Relaxed structures: Cu2MnSbS4

One point defect at a time was put into Cu2MnSbS4: Mn vacancy; Sb vacancy. The perfect cell has 32 atoms. Its lattice was held, and the atoms relaxed.

Cu2MnSbS4 (I-42m), spin-polarized, relaxed in PBEsol:
{"group": "I-42m", "cell": {"a": 5.473, "c": 10.585}, "sites": [["Cu", "4d", 0, 0.5, 0.25], ["Mn", "2a", 0, 0, 0], ["S", "8i", 0.2261, 0.2261, 0.8616], ["Sb", "2b", 0, 0, 0.5]]}

A neutral Mn vacancy in Cu2MnSbS4 (I-42m), 32-atom cell, spin-polarized, relaxed in r2SCAN:
{"group": "I-4m2", "cell": {"a": 7.832, "c": 21.666}, "sites": [["Cu", "16j", 0.2444, 0.2513, 0.8779], ["Mn", "2b", 0, 0, 0.5], ["Mn", "2c", 0, 0.5, 0.25], ["Mn", "2d", 0, 0.5, 0.75], ["S", "8i", 0, 0.2422, 0.9358], ["S", "8i", 0, 0.2519, 0.4346], ["S", "8i", 0, 0.2596, 0.6801], ["S", "8i", 0, 0.2636, 0.1789], ["Sb", "4e", 0, 0, 0.2486], ["Sb", "4f", 0, 0.5, 0.5063]]}

A neutral Mn vacancy in Cu2MnSbS4 (I-42m), 32-atom cell, spin-polarized, relaxed in PBEsol:
{"group": "I-4m2", "cell": {"a": 7.741, "c": 21.17}, "sites": [["Cu", "16j", 0.2416, 0.2441, 0.6248], ["Mn", "2b", 0, 0, 0.5], ["Mn", "2c", 0, 0.5, 0.25], ["Mn", "2d", 0, 0.5, 0.75], ["S", "8i", 0, 0.2125, 0.4354], ["S", "8i", 0, 0.2417, 0.927], ["S", "8i", 0, 0.245, 0.6878], ["S", "8i", 0, 0.3011, 0.1761], ["Sb", "4e", 0, 0, 0.2335], ["Sb", "4f", 0, 0.5, 0.507]]}

A neutral Sb vacancy in Cu2MnSbS4 (I-42m), 32-atom cell, spin-polarized, relaxed in r2SCAN:
{"group": "I-4m2", "cell": {"a": 7.832, "c": 21.666}, "sites": [["Cu", "16j", 0.2412, 0.2511, 0.3787], ["Mn", "4e", 0, 0, 0.2508], ["Mn", "4f", 0, 0.5, 0.0063], ["S", "8i", 0, 0.2323, 0.1805], ["S", "8i", 0, 0.2351, 0.6787], ["S", "8i", 0, 0.2673, 0.4342], ["S", "8i", 0, 0.2684, 0.933], ["Sb", "2a", 0, 0, 0], ["Sb", "2c", 0, 0.5, 0.25], ["Sb", "2d", 0, 0.5, 0.75]]}

A neutral Sb vacancy in Cu2MnSbS4 (I-42m), 32-atom cell, spin-polarized, relaxed in PBEsol:
{"group": "I-4m2", "cell": {"a": 7.741, "c": 21.17}, "sites": [["Cu", "16j", 0.2431, 0.2502, 0.3792], ["Mn", "4e", 0, 0, 0.2497], ["Mn", "4f", 0, 0.5, 0.0048], ["S", "8i", 0, 0.2248, 0.6783], ["S", "8i", 0, 0.2248, 0.1785], ["S", "8i", 0, 0.2756, 0.437], ["S", "8i", 0, 0.2818, 0.9346], ["Sb", "2a", 0, 0, 0], ["Sb", "2c", 0, 0.5, 0.25], ["Sb", "2d", 0, 0.5, 0.75]]}
